Relaxed structures: MgAg2TeSe4

Biaxial strain was applied to MgAg2TeSe4 in the (010) plane. Positive strain is tensile. Indices refer to the conventional cell of the ordered crystal (Imma). The atoms and the rest of the lattice relaxed, so that the only stress is the imposed one.

MgAg2TeSe4 (Imma), relaxed in r2SCAN (VASP):
{"group": "Imma", "cell": {"a": 7.919, "b": 8.025, "c": 11.271}, "sites": [["Ag", "4a", 0, 0, 0], ["Ag", "4d", 0.25, 0.25, 0.75], ["Mg", "4c", 0.25, 0.25, 0.25], ["Se", "8h", 0, 0.0111, 0.2493], ["Se", "8i", 0.245, 0.25, 0.0061], ["Te", "4b", 0, 0, 0.5]]}

MgAg2TeSe4 (Imma), -0.5% biaxial strain in the (010) plane, relaxed in r2SCAN (VASP):
{"group": "Imma", "cell": {"a": 7.88, "b": 8.068, "c": 11.214}, "sites": [["Ag", "4a", 0, 0, 0], ["Ag", "4d", 0.25, 0.25, 0.75], ["Mg", "4c", 0.25, 0.25, 0.25], ["Se", "8h", 0, 0.0121, 0.2487], ["Se", "8i", 0.2451, 0.25, 0.0052], ["Te", "4b", 0, 0, 0.5]]}

MgAg2TeSe4 (Imma), -0.5% biaxial strain in the (010) plane, relaxed in PBEsol (VASP):
{"group": "Imma", "cell": {"a": 7.79, "b": 7.959, "c": 11.092}, "sites": [["Ag", "4a", 0, 0, 0], ["Ag", "4d", 0.25, 0.25, 0.75], ["Mg", "4c", 0.25, 0.25, 0.25], ["Se", "8h", 0, 0.0068, 0.2463], ["Se", "8i", 0.2401, 0.25, 0.0031], ["Te", "4b", 0, 0, 0.5]]}

MgAg2TeSe4 (Imma), +0.5% biaxial strain in the (010) plane, relaxed in r2SCAN (VASP):
{"group": "Imma", "cell": {"a": 7.959, "b": 7.982, "c": 11.327}, "sites": [["Ag", "4a", 0, 0, 0], ["Ag", "4c", 0.25, 0.25, 0.25], ["Mg", "4d", 0.25, 0.25, 0.75], ["Se", "8h", 0, 0.0102, 0.7502], ["Se", "8i", 0.2449, 0.25, 0.9931], ["Te", "4b", 0, 0, 0.5]]}

MgAg2TeSe4 (Imma), +0.5% biaxial strain in the (010) plane, relaxed in PBEsol (VASP):
{"group": "Imma", "cell": {"a": 7.869, "b": 7.869, "c": 11.203}, "sites": [["Ag", "4b", 0, 0, 0.5], ["Ag", "4d", 0.25, 0.25, 0.75], ["Mg", "4a", 0, 0, 0], ["Se", "8h", 0, 0.0102, 0.755], ["Se", "8i", 0.2451, 0.25, 0.9973], ["Te", "4c", 0.25, 0.25, 0.25]]}

MgAg2TeSe4 (Imma), +1% biaxial strain in the (010) plane, relaxed in r2SCAN (VASP):
{"group": "Imma", "cell": {"a": 7.94, "b": 7.999, "c": 11.383}, "sites": [["Ag", "4b", 0, 0, 0.5], ["Ag", "4d", 0.25, 0.25, 0.75], ["Mg", "4a", 0, 0, 0], ["Se", "8h", 0, 0.0052, 0.7578], ["Se", "8i", 0.2407, 0.25, 0.0005], ["Te", "4c", 0.25, 0.25, 0.25]]}

MgAg2TeSe4 (Imma), +1% biaxial strain in the (010) plane, relaxed in PBEsol (VASP):
{"group": "Imma", "cell": {"a": 7.825, "b": 7.908, "c": 11.259}, "sites": [["Ag", "4b", 0, 0, 0.5], ["Ag", "4d", 0.25, 0.25, 0.75], ["Mg", "4a", 0, 0, 0], ["Se", "8h", 0, 0.0104, 0.7559], ["Se", "8i", 0.2461, 0.25, 0.9979], ["Te", "4c", 0.25, 0.25, 0.25]]}

MgAg2TeSe4 (Imma), +1% biaxial strain in the (010) plane, other dimensions held, relaxed in r2SCAN (VASP):
{"group": "Imma", "cell": {"a": 7.999, "b": 8.025, "c": 11.383}, "sites": [["Ag", "4a", 0, 0, 0], ["Ag", "4c", 0.25, 0.25, 0.25], ["Mg", "4d", 0.25, 0.25, 0.75], ["Se", "8h", 0, 0.0105, 0.7497], ["Se", "8i", 0.2457, 0.25, 0.993], ["Te", "4b", 0, 0, 0.5]]}

MgAg2TeSe4 (Imma), +1% biaxial strain in the (010) plane, other dimensions held, relaxed in PBEsol (VASP):
{"group": "Imma", "cell": {"a": 7.908, "b": 7.914, "c": 11.259}, "sites": [["Ag", "4a", 0, 0, 0], ["Ag", "4c", 0.25, 0.25, 0.25], ["Mg", "4d", 0.25, 0.25, 0.75], ["Se", "8h", 0, 0.0049, 0.7524], ["Se", "8i", 0.2404, 0.25, 0.9949], ["Te", "4b", 0, 0, 0.5]]}
